Relaxed structures: Ga2Al3N5

One point defect at a time was put into Ga2Al3N5: N vacancy (next to 4 Ga); Ga vacancy; N-on-Ga antisite. The perfect cell has 50 atoms. Its lattice was held, and the atoms relaxed.

Ga2Al3N5 (I-4m2), relaxed in HSE06:
{"group": "I-4m2", "cell": {"a": 3.127, "c": 22.05}, "sites": [["Al", "2a", 0, 0, 0], ["Al", "4e", 0, 0, 0.4025], ["Ga", "4e", 0, 0, 0.1981], ["N", "2d", 0, 0.5, 0.75], ["N", "4f", 0, 0.5, 0.1457], ["N", "4f", 0, 0.5, 0.5488]]}

A neutral N vacancy (next to 4 Ga) in Ga2Al3N5 (I-4m2), 50-atom cell, spin-polarized, relaxed in HSE06:
{"group": "I-4", "cell": {"a": 6.992, "c": 22.05}, "sites": [["Al", "2a", 0, 0, 0], ["Al", "4e", 0, 0, 0.403], ["Al", "8g", 0.0991, 0.3011, 0.9024], ["Al", "8g", 0.0999, 0.3004, 0.4997], ["Al", "8g", 0.1007, 0.2981, 0.0973], ["Ga", "4e", 0, 0, 0.1989], ["Ga", "8g", 0.0921, 0.3169, 0.3046], ["Ga", "8g", 0.0956, 0.296, 0.6986], ["N", "4f", 0, 0.5, 0.0493], ["N", "4f", 0, 0.5, 0.6468], ["N", "8g", 0.0993, 0.8043, 0.1452], ["N", "8g", 0.0994, 0.799, 0.9516], ["N", "8g", 0.1, 0.7993, 0.5487], ["N", "8g", 0.1023, 0.8025, 0.3551], ["N", "8g", 0.1138, 0.8037, 0.7491]]}

A neutral N vacancy (next to 4 Ga) in Ga2Al3N5 (I-4m2), 50-atom cell, spin-polarized, relaxed in PBEsol:
{"group": "I-4", "cell": {"a": 7.005, "c": 22.079}, "sites": [["Al", "2a", 0, 0, 0], ["Al", "4e", 0, 0, 0.4027], ["Al", "8g", 0.0992, 0.3012, 0.9021], ["Al", "8g", 0.0998, 0.3003, 0.4997], ["Al", "8g", 0.1007, 0.2982, 0.0976], ["Ga", "4e", 0, 0, 0.1991], ["Ga", "8g", 0.0918, 0.3175, 0.3041], ["Ga", "8g", 0.0957, 0.2963, 0.6988], ["N", "4f", 0, 0.5, 0.0495], ["N", "4f", 0, 0.5, 0.6471], ["N", "8g", 0.0992, 0.8042, 0.1456], ["N", "8g", 0.0993, 0.799, 0.9514], ["N", "8g", 0.0999, 0.7994, 0.5488], ["N", "8g", 0.1024, 0.8024, 0.3547], ["N", "8g", 0.1133, 0.8035, 0.7491]]}

A neutral N vacancy (next to 4 Ga) in Ga2Al3N5 (I-4m2), 50-atom cell, spin-polarized, relaxed in r2SCAN:
{"group": "I-4", "cell": {"a": 6.996, "c": 22.069}, "sites": [["Al", "2a", 0, 0, 0], ["Al", "4e", 0, 0, 0.4028], ["Al", "8g", 0.0992, 0.3011, 0.9022], ["Al", "8g", 0.0998, 0.3003, 0.4997], ["Al", "8g", 0.1008, 0.2981, 0.0974], ["Ga", "4e", 0, 0, 0.199], ["Ga", "8g", 0.0917, 0.3177, 0.3043], ["Ga", "8g", 0.0956, 0.2961, 0.6986], ["N", "4f", 0, 0.5, 0.0494], ["N", "4f", 0, 0.5, 0.6469], ["N", "8g", 0.0992, 0.8041, 0.1452], ["N", "8g", 0.0993, 0.799, 0.9515], ["N", "8g", 0.1, 0.7994, 0.5488], ["N", "8g", 0.1023, 0.8024, 0.355], ["N", "8g", 0.1136, 0.8036, 0.7491]]}

A neutral Ga vacancy in Ga2Al3N5 (I-4m2), 50-atom cell, spin-polarized, relaxed in HSE06:
49
Lattice="-3.127 -6.254 0 6.254 -3.127 0 -1.5635 4.6905 11.0248" pbc="T T T"
Al 0.002 -6.256 0.009
Al -0.002 0.002 0.009
N -1.564 -6.254 1.079
N 1.565 -6.257 1.08
N -1.562 -3.126 1.073
N 1.562 -3.128 1.073
N 4.689 -3.124 1.08
Al 1.564 -7.818 2.15
Al -1.562 -4.687 2.138
Al 1.561 -4.693 2.144
Al 4.693 -4.688 2.144
Al 1.562 -1.567 2.138
N -3.121 -4.689 3.206
N -0.005 -4.686 3.206
N 3.127 -4.691 3.199
N 0.005 -1.568 3.206
N 3.121 -1.565 3.206
Ga -3.093 -3.134 4.353
Ga 0 -3.127 4.368
Ga 3.093 -3.12 4.353
Ga 0.025 0.009 4.35
Ga 3.102 -0.009 4.35
N 1.567 -6.092 5.395
N -1.567 -0.162 5.395
N -1.559 -3.128 5.514
N 1.559 -3.126 5.514
N 1.564 0 5.506
Ga 1.581 -1.56 6.647
Ga 1.546 1.56 6.647
Ga 1.563 -4.685 6.693
Ga -1.563 -1.569 6.693
N -0.004 -4.683 7.813
N -3.127 -1.564 7.824
N 0.004 -1.571 7.813
N 3.015 -1.561 7.908
N 0.112 1.561 7.908
Al 0 -3.127 8.882
Al -3.11 -0.01 8.888
Al -0.009 -0.019 8.883
Al 3.137 0.019 8.883
Al -0.017 3.137 8.888
N -1.563 -3.121 9.958
N 1.563 -3.133 9.958
N -1.561 -0.008 9.963
N 1.564 0 9.962
N -1.566 3.135 9.963
Al 1.566 -1.565 11.024
Al -1.564 1.564 11.021
Al 1.561 1.565 11.024

A neutral Ga vacancy in Ga2Al3N5 (I-4m2), 50-atom cell, spin-polarized, relaxed in PBEsol:
49
Lattice="-3.1328 -6.2657 0 6.2657 -3.1328 0 -1.5664 4.6993 11.0395" pbc="T T T"
Al 0.001 -6.265 0.008
Al 3.135 -6.269 0
Al 3.131 -3.129 0
Al -0.001 -0.001 0.008
N -1.566 -6.266 1.081
N 1.568 -6.268 1.084
N -1.564 -3.132 1.076
N 1.564 -3.133 1.076
N 4.698 -3.13 1.084
Al -1.568 -4.698 2.149
Al 1.568 -1.568 2.149
Al 1.566 -7.832 2.159
Al 1.562 -4.7 2.153
Al 4.703 -4.699 2.153
N -3.128 -4.699 3.216
N -0.006 -4.694 3.215
N 3.133 -4.699 3.208
N 0.006 -1.572 3.215
N 3.128 -1.567 3.216
Ga -3.114 -3.142 4.371
Ga 0 -3.133 4.375
Ga 3.114 -3.124 4.371
Ga 0.012 0.011 4.369
Ga 3.121 -0.011 4.369
N 1.57 -6.12 5.412
N -1.57 -0.146 5.412
N -1.561 -3.135 5.518
N 1.561 -3.13 5.518
N 1.566 0 5.511
Ga 1.569 -4.706 6.684
Ga -1.569 -1.56 6.684
Ga 1.582 -1.563 6.654
Ga 1.551 1.563 6.654
N 0.002 -4.692 7.816
N -3.133 -1.566 7.824
N -0.002 -1.574 7.816
N 3.004 -1.564 7.918
N 0.129 1.564 7.918
Al 0 -3.133 8.885
Al -3.12 -0.011 8.89
Al -0.009 -0.018 8.886
Al 3.142 0.018 8.886
Al -0.013 3.144 8.89
N -1.563 -3.126 9.969
N 1.563 -3.14 9.969
N -1.565 -0.008 9.97
N 1.566 0 9.975
N -1.568 3.14 9.97
Al -1.566 1.566 11.033

A neutral Ga vacancy in Ga2Al3N5 (I-4m2), 50-atom cell, spin-polarized, relaxed in r2SCAN:
49
Lattice="-3.1286 -6.2572 0 6.2572 -3.1286 0 -1.5643 4.6929 11.0345" pbc="T T T"
Al 0.002 -6.258 0.008
Al 3.131 -6.259 0
Al 3.126 -3.126 0
Al -0.002 0.001 0.008
N -1.564 -6.257 1.08
N 1.566 -6.26 1.082
N -1.562 -3.128 1.075
N 1.562 -3.13 1.075
N 4.691 -3.126 1.082
Al -1.563 -4.691 2.144
Al 1.561 -4.694 2.149
Al 4.696 -4.691 2.149
Al 1.563 -1.566 2.144
Al 1.564 -7.821 2.154
N -3.123 -4.692 3.209
N -0.005 -4.689 3.21
N 3.129 -4.693 3.204
N 0.005 -1.568 3.21
N 3.123 -1.565 3.209
Ga -3.102 -3.137 4.363
Ga 0 -3.129 4.372
Ga 3.102 -3.12 4.363
Ga 0.019 0.011 4.36
Ga 3.11 -0.011 4.36
N 1.567 -6.106 5.406
N -1.567 -0.151 5.406
N -1.559 -3.129 5.518
N 1.559 -3.129 5.518
N 1.564 0 5.51
Ga 1.565 -4.695 6.69
Ga -1.565 -1.563 6.69
Ga 1.58 -1.562 6.65
Ga 1.549 1.562 6.65
N -0.001 -4.686 7.818
N -3.129 -1.564 7.828
N 0.001 -1.572 7.818
N 3.006 -1.562 7.915
N 0.123 1.562 7.915
Al 0 -3.129 8.885
Al -3.114 -0.011 8.891
Al -0.009 -0.019 8.886
Al 3.138 0.019 8.886
Al -0.015 3.14 8.891
N -1.563 -3.123 9.965
N 1.563 -3.135 9.965
N -1.562 -0.008 9.968
N 1.564 0 9.97
N -1.566 3.136 9.968
Al -1.564 1.564 11.03

A neutral N-on-Ga antisite in Ga2Al3N5 (I-4m2), 50-atom cell, relaxed in HSE06:
50
Lattice="-3.127 -6.254 0 6.254 -3.127 0 -1.5635 4.6905 11.0248" pbc="T T T"
Al 3.131 -6.256 0.002
Al 3.123 -3.125 0.002
N -1.564 -6.254 1.079
N 1.567 -6.245 1.1
N -1.549 -3.124 1.092
N 1.549 -3.13 1.092
N 4.687 -3.136 1.1
Al 1.564 -7.818 2.126
Al -1.536 -4.691 2.122
Al 1.536 -1.563 2.122
Al 1.563 -4.689 2.153
Al 4.691 -4.692 2.153
N -3.101 -4.681 3.173
N 0.011 -4.701 3.25
N -0.011 -1.553 3.25
N 3.101 -1.573 3.173
N 3.127 -4.691 3.254
Ga -3.071 -3.161 4.333
Ga 3.071 -3.093 4.333
Ga 0.05 0.048 4.327
Ga 3.077 -0.048 4.327
Ga 0 -3.127 4.402
N 1.565 -6.621 5.505
N 1.575 -3.22 5.529
N -1.575 -3.034 5.529
N 1.564 0 5.512
N -1.565 0.367 5.505
N 4.691 -1.564 6.209
Ga 1.575 -4.811 6.709
Ga 1.574 -1.59 6.699
Ga -1.575 -1.443 6.709
Ga 1.553 1.59 6.699
N 0.033 -4.704 7.803
N -3.127 -1.564 7.812
N -0.033 -1.55 7.803
N 2.97 -1.569 7.913
N 0.157 1.569 7.913
Al 0 -3.127 8.877
Al 3.113 -3.101 8.88
Al 0.012 0.029 8.877
Al 3.115 -0.029 8.877
Al 0.014 3.101 8.88
N -1.544 -3.112 9.981
N 1.544 -3.142 9.981
N -1.568 -0.003 9.957
N 1.564 0 10.004
N -1.559 3.13 9.957
Al -1.555 -1.555 11.022
Al -1.564 1.564 11.005
Al 4.682 1.555 11.022

A neutral N-on-Ga antisite in Ga2Al3N5 (I-4m2), 50-atom cell, relaxed in PBEsol:
50
Lattice="-3.1328 -6.2657 0 6.2657 -3.1328 0 -1.5664 4.6993 11.0395" pbc="T T T"
Al 3.137 -6.268 0.002
Al 3.129 -3.13 0.002
N -1.566 -6.266 1.08
N 1.57 -6.257 1.1
N -1.553 -3.13 1.093
N 1.553 -3.136 1.093
N 4.696 -3.142 1.1
Al 1.566 -7.832 2.137
Al -1.541 -4.701 2.134
Al 1.541 -1.564 2.134
Al 1.567 -4.697 2.163
Al 4.699 -4.701 2.163
N -3.11 -4.69 3.185
N 3.11 -1.575 3.185
N 0.01 -4.711 3.258
N 3.133 -4.699 3.264
N -0.01 -1.555 3.258
Ga 0.038 0.047 4.347
Ga 3.095 -0.047 4.347
Ga -3.09 -3.166 4.353
Ga 0 -3.133 4.405
Ga 3.09 -3.1 4.353
N 1.568 -6.615 5.526
N 1.576 -3.224 5.535
N -1.576 -3.042 5.535
N 1.566 0 5.521
N -1.568 0.349 5.526
N 4.699 -1.566 6.273
Ga 1.577 -4.826 6.7
Ga -1.571 -4.671 6.692
Ga 1.571 -1.594 6.692
Ga -1.577 -1.439 6.7
N 0.03 -4.712 7.805
N -3.133 -1.566 7.813
N -0.03 -1.554 7.805
N 2.979 -1.571 7.909
N 0.154 1.571 7.909
Al 0 -3.133 8.878
Al 3.12 -3.115 8.884
Al 0.01 0.021 8.882
Al 3.123 -0.021 8.882
Al 0.013 3.115 8.884
N -1.549 -3.12 9.985
N 1.549 -3.145 9.985
N -1.571 -0.004 9.963
N 1.566 0 10.006
N -1.562 3.136 9.963
Al -1.558 -1.559 11.037
Al -1.566 1.566 11.021
Al 4.691 1.559 11.037

A neutral N-on-Ga antisite in Ga2Al3N5 (I-4m2), 50-atom cell, relaxed in r2SCAN:
50
Lattice="-3.1286 -6.2572 0 6.2572 -3.1286 0 -1.5643 4.6929 11.0345" pbc="T T T"
Al 3.132 -6.259 0.003
Al 3.125 -3.126 0.003
N -1.564 -6.257 1.08
N 1.567 -6.249 1.099
N -1.551 -3.126 1.092
N 1.551 -3.131 1.092
N 4.69 -3.137 1.099
Al 1.564 -7.821 2.134
Al -1.54 -4.694 2.13
Al 1.54 -1.563 2.13
Al 1.564 -4.692 2.159
Al 4.693 -4.694 2.159
N -3.105 -4.684 3.18
N 0.009 -4.704 3.25
N -0.009 -1.553 3.25
N 3.105 -1.573 3.18
N 3.129 -4.693 3.255
Ga -3.082 -3.161 4.346
Ga 3.082 -3.096 4.346
Ga 0.041 0.046 4.341
Ga 3.088 -0.046 4.341
Ga 0 -3.129 4.401
N 1.566 -6.596 5.511
N 1.574 -3.218 5.532
N -1.574 -3.039 5.532
N 1.564 0 5.517
N -1.566 0.338 5.511
N 4.693 -1.564 6.258
Ga 1.574 -4.814 6.702
Ga 1.571 -1.591 6.693
Ga -1.574 -1.443 6.702
Ga 1.558 1.591 6.693
N 0.032 -4.706 7.807
N -3.129 -1.564 7.814
N -0.032 -1.551 7.807
N 2.964 -1.569 7.919
N 0.164 1.569 7.919
Al 0 -3.129 8.879
Al 3.116 -3.11 8.884
Al 0.01 0.021 8.882
Al 3.119 -0.021 8.882
Al 0.013 3.11 8.884
N -1.547 -3.115 9.984
N 1.547 -3.142 9.984
N -1.569 -0.003 9.962
N 1.564 0 10.005
N -1.56 3.132 9.962
Al -1.557 -1.557 11.033
Al -1.564 1.564 11.017
Al 4.685 1.557 11.033
